Relaxed structures: FePtSi4

Films of FePtSi4 with (11-20) faces were cut to different thicknesses. Each has the bulk's composition, and bare surfaces. Indices refer to the conventional cell of the ordered crystal (R-3m). On the cubic axes of the simpler crystal in which Fe and Pt aren't told apart, (11-20) is of the type {110}. The in-plane lattice was held at the bulk's, and all atoms relaxed.

FePtSi4 (R-3m), relaxed in PBEsol (VASP) (doubtful):
{"group": "R-3m", "cell": {"a": 3.794, "c": 20.378}, "sites": [["Fe", "3a", 0, 0, 0], ["Pt", "3b", 0, 0, 0.5], ["Si", "6c", 0, 0, 0.1101], ["Si", "6c", 0, 0, 0.3712]]}

The (11-20) surface of FePtSi4 (R-3m), 3.8 Å film, relaxed in PBEsol (VASP) (doubtful):
12
Lattice="7.1193 -0.0219 0 -2.0088 6.2673 0 0 0 14.893" pbc="T T F"
Si 3.789 2.446 6.389
Si 1.322 3.799 6.389
Pt 3.56 -0.011 6.467
Fe -1.004 3.134 6.552
Si 5.862 0.844 6.738
Si -0.752 5.401 6.738
Si 0.253 2.267 8.155
Si 4.858 3.978 8.155
Fe 0 0 8.341
Pt 2.555 3.123 8.426
Si 2.326 0.666 8.504
Si 2.784 5.58 8.504

The (11-20) surface of FePtSi4 (R-3m), 5.7 Å film, relaxed in PBEsol (VASP) (doubtful):
18
Lattice="7.1193 -0.0219 0 -2.0088 6.2673 0 0 0 16.786" pbc="T T F"
Si 3.97 2.415 6.44
Si 1.141 3.83 6.44
Fe -1.004 3.134 6.5
Pt 3.56 -0.011 6.605
Si 5.946 0.865 6.64
Si -0.835 5.38 6.64
Fe 0 0 8.393
Si 2.153 0.73 8.393
Si 0.05 2.378 8.393
Pt 2.555 3.123 8.393
Si 5.061 3.867 8.393
Si 2.957 5.515 8.393
Si 5.946 0.865 10.145
Si -0.835 5.38 10.145
Pt 3.56 -0.011 10.181
Si 3.97 2.415 10.346
Fe -1.004 3.134 10.286
Si 1.141 3.83 10.346

The (11-20) surface of FePtSi4 (R-3m), 7.6 Å film, relaxed in PBEsol (VASP) (doubtful):
24
Lattice="7.1193 -0.0219 0 -2.0088 6.2673 0 0 0 18.6789" pbc="T T F"
Si 3.943 2.438 6.417
Si 1.168 3.807 6.417
Fe -1.004 3.134 6.468
Pt 3.56 -0.011 6.61
Si 5.916 0.867 6.663
Si -0.806 5.379 6.663
Fe 0 0 8.375
Si 2.134 0.717 8.405
Si 0.039 2.344 8.36
Pt 2.555 3.123 8.409
Si 5.072 3.902 8.36
Si 2.976 5.529 8.405
Pt 3.56 -0.011 10.269
Si 6.076 0.768 10.319
Si 3.981 2.395 10.274
Fe -1.004 3.134 10.304
Si 1.13 3.851 10.274
Si -0.966 5.477 10.319
Si 0.199 2.245 12.016
Si 4.912 4 12.016
Pt 2.555 3.123 12.069
Fe 0 0 12.211
Si 2.172 0.674 12.262
Si 2.938 5.572 12.262
